Relaxed structures: Ti3Ir2Pd

Films of Ti3Ir2Pd were cut with (110) or (101) faces. Each has the bulk's composition, and bare surfaces. Indices refer to the conventional cell of the ordered crystal (P4/mmm). On the tetragonal axes of the simpler crystal in which Pd and Ir aren't told apart, (110) is of the type {110} and (101) is of the type {301}. The in-plane lattice was held at the bulk's, and all atoms relaxed.

Ti3Ir2Pd (P4/mmm), relaxed in PBEsol:
{"group": "P4/mmm", "cell": {"a": 2.877, "c": 10.725}, "sites": [["Ir", "2h", 0.5, 0.5, 0.162], ["Pd", "1d", 0.5, 0.5, 0.5], ["Ti", "1a", 0, 0, 0], ["Ti", "2g", 0, 0, 0.3234]]}

The (110) surface of Ti3Ir2Pd (P4/mmm), 8.1 Å film, relaxed in r2SCAN:
24
Lattice="10.7651 0 0 0 4.1005 0 0 0 19.0999" pbc="T T F"
Ti 0 2.05 6.094
Ti 3.115 2.05 6.354
Ti 7.65 2.05 6.354
Ir 1.647 0 6.525
Ir 9.118 0 6.525
Pd 5.383 0 6.751
Ti 0 0 8.439
Ti 3.433 0 8.483
Ti 7.332 0 8.483
Ir 1.649 2.05 8.502
Ir 9.116 2.05 8.502
Pd 5.383 2.05 8.567
Pd 5.383 0 10.533
Ir 1.649 0 10.598
Ir 9.116 0 10.598
Ti 3.433 2.05 10.617
Ti 7.332 2.05 10.617
Ti 0 2.05 10.661
Pd 5.383 2.05 12.349
Ir 1.647 2.05 12.575
Ir 9.118 2.05 12.575
Ti 3.115 0 12.746
Ti 7.65 0 12.746
Ti 0 0 13.006

The (110) surface of Ti3Ir2Pd (P4/mmm), 8.1 Å film, relaxed in PBEsol:
24
Lattice="10.7254 0 0 0 4.0682 0 0 0 19.0999" pbc="T T F"
Ti 0 2.034 6.142
Ti 3.138 2.034 6.421
Ti 7.587 2.034 6.421
Ir 1.643 0 6.545
Ir 9.083 0 6.545
Pd 5.363 0 6.761
Ti 0 0 8.45
Ti 3.433 0 8.508
Ti 7.292 0 8.508
Ir 1.635 2.034 8.514
Ir 9.091 2.034 8.514
Pd 5.363 2.034 8.568
Pd 5.363 0 10.532
Ir 1.635 0 10.586
Ir 9.091 0 10.586
Ti 3.433 2.034 10.592
Ti 7.292 2.034 10.592
Ti 0 2.034 10.65
Pd 5.363 2.034 12.339
Ir 1.643 2.034 12.555
Ir 9.083 2.034 12.555
Ti 3.138 0 12.679
Ti 7.587 0 12.679
Ti 0 0 12.958

The (101) surface of Ti3Ir2Pd (P4/mmm), 11.1 Å film, relaxed in r2SCAN:
24
Lattice="11.1487 0 0 0 2.8995 0 0 0 23.2115" pbc="T T F"
Ir 1.526 1.45 6.662
Ti 7.096 0 6.861
Ti 10.676 0 7.221
Pd 4.904 1.45 7.504
Ti 2.728 0 8.29
Ir 8.69 1.45 8.258
Ti 6.371 0 9.266
Ir 0.617 1.45 9.279
Ti 9.732 0 10.158
Pd 3.926 1.45 10.229
Ir 7.738 1.45 11.147
Ti 1.806 0 11.31
Ti 5.611 0 11.902
Ir 10.827 1.45 12.064
Pd 3.491 1.45 12.982
Ti 8.833 0 13.054
Ti 1.045 0 13.946
Ir 6.8 1.45 13.932
Ti 4.688 0 14.922
Ir 9.875 1.45 14.954
Pd 2.513 1.45 15.707
Ti 7.89 0 15.991
Ti 0.32 0 16.35
Ir 5.891 1.45 16.549

The (101) surface of Ti3Ir2Pd (P4/mmm), 11.1 Å film, relaxed in PBEsol:
24
Lattice="11.1044 0 0 0 2.8766 0 0 0 23.2115" pbc="T T F"
Ir 1.492 1.438 6.702
Ti 7.04 0 6.86
Ti 10.589 0 7.255
Pd 4.862 1.438 7.53
Ti 2.703 0 8.334
Ir 8.591 1.438 8.293
Ti 6.329 0 9.295
Ir 0.586 1.438 9.286
Ti 9.672 0 10.165
Pd 3.944 1.438 10.245
Ir 7.692 1.438 11.161
Ti 1.799 0 11.283
Ti 5.588 0 11.928
Ir 10.799 1.438 12.05
Ti 8.819 0 13.046
Pd 3.443 1.438 12.966
Ti 1.059 0 13.916
Ir 6.801 1.438 13.925
Ti 4.684 0 14.878
Ir 9.9 1.438 14.919
Pd 2.525 1.438 15.681
Ti 7.903 0 15.956
Ti 0.347 0 16.351
Ir 5.895 1.438 16.509
